Monoclinic HfCrAl from first principles

The starting structure is Materials Project mp-1224466.

VASP relaxed the atoms and the lattice in PBE, with PBE PAW potentials (Al, Cr_pv, Hf_pv), a 520 eV cutoff, Gaussian smearing of 0.1 eV and 5×3×3 k-points along the computed cell's own vectors. The spins are collinear and spin–orbit coupling is left out, so no moment has an orbital part. An atom's moment is the part within a sphere round it, so the atoms' moments needn't add up to the cell's. In a test, such moments on V to Ni lay typically 0.2 to 0.4 μB from measured ordered moments. In a test, a search of spin orders like the one below ended with antiparallel spins for three in four known antiferromagnets, and with parallel ones for seven in eight ferromagnets.

Computing times, on virtual CPUs of a shared Intel Xeon server
Method | k-points | Work | Runs | Total CPU time
PBE (VASP) | 5×3×3 | 1 cell of 24 atoms, relaxed | 9 | 13 h
A total includes any relaxation, mostly from another method's geometry, and further runs for band edges, spin states, other properties or references, whose cells and meshes can differ.

The relaxed crystal lies within 0.1 Å of the higher symmetry Amm2. In a test of crystals so near a higher symmetry, about one in twenty had stopped over 1 meV per atom short of its minimum. The PBE formation energy is against the pure elements, each relaxed by the same method, and has no fitted corrections. In a test on known compounds, such values lay typically 0.05 eV per atom from measured enthalpies, and over 0.18 in one case of ten. It doesn't show whether the crystal is stable against other compounds.

Net spin moment of the 24-atom cell: PBE gives 0.00 μB
Formation energy: PBE gives −0.246 eV/atom
Volume: PBE gives 16.21 Å³ per atom

In PBE the state given has antiparallel spins that cancel, and no gap or one of under 0.1 eV. Its spins started with sizes of 3 μB on Cr. The cell was doubled to hold this order. The crystal was first relaxed from a start with parallel spins, and two other patterns of signs were then tried at that geometry. The lower lay 8 meV per atom of Cr below the first state, so it was relaxed in its turn and is the one given. The first had no atom with a moment of 0.1 μB or more, with a net moment of 0.03 μB for this cell. So small a difference leaves the true order open. The relaxation kept the symmetry of the atoms and their starting spins. Any distortions of under 0.02 Å were then averaged out. The crystal started in the space group Amm2 and ended in Pm. That change may belong to this one state at 0 K, and need not be seen in a sample.

The crystal is monoclinic (Pm). Its 24-atom cell in JSON:
{"lattice_angstrom": [[0.0, -2.5838, -4.4388], [-8.4928, 0.0, 0.0], [0.0, 7.7382, -4.4313]], "species": ["Al", "Al", "Al", "Al", "Al", "Al", "Al", "Al", "Cr", "Cr", "Cr", "Cr", "Cr", "Cr", "Cr", "Cr", "Hf", "Hf", "Hf", "Hf", "Hf", "Hf", "Hf", "Hf"], "fractional": [[0.9922, 0.7383, 0.9969], [0.9922, 0.2617, 0.9969], [0.2587, 0.0, 0.9163], [0.5042, 0.0, 0.6709], [0.4922, 0.7383, 0.4969], [0.4922, 0.2617, 0.4969], [0.7587, 0.0, 0.4163], [0.0042, 0.0, 0.1709], [0.7495, 0.0, 0.9165], [0.2289, 0.5, 0.5918], [0.9986, 0.5, 0.8171], [0.7625, 0.5, 0.5892], [0.2495, 0.0, 0.4165], [0.7289, 0.5, 0.0918], [0.4986, 0.5, 0.3171], [0.2625, 0.5, 0.0892], [0.0017, 0.8067, 0.667], [0.5042, 0.6774, 0.835], [0.5042, 0.3226, 0.835], [0.0017, 0.1933, 0.667], [0.5017, 0.8067, 0.167], [0.0042, 0.6774, 0.335], [0.0042, 0.3226, 0.335], [0.5017, 0.1933, 0.167]]}

Spin moments in μB, in the same order of atoms:
PBE: 0.00 0.00 −0.02 0.00 0.00 0.00 0.02 0.00 1.85 0.11 0.08 0.02 −1.85 −0.11 −0.08 −0.02 −0.02 −0.05 −0.05 −0.02 0.02 0.05 0.05 0.02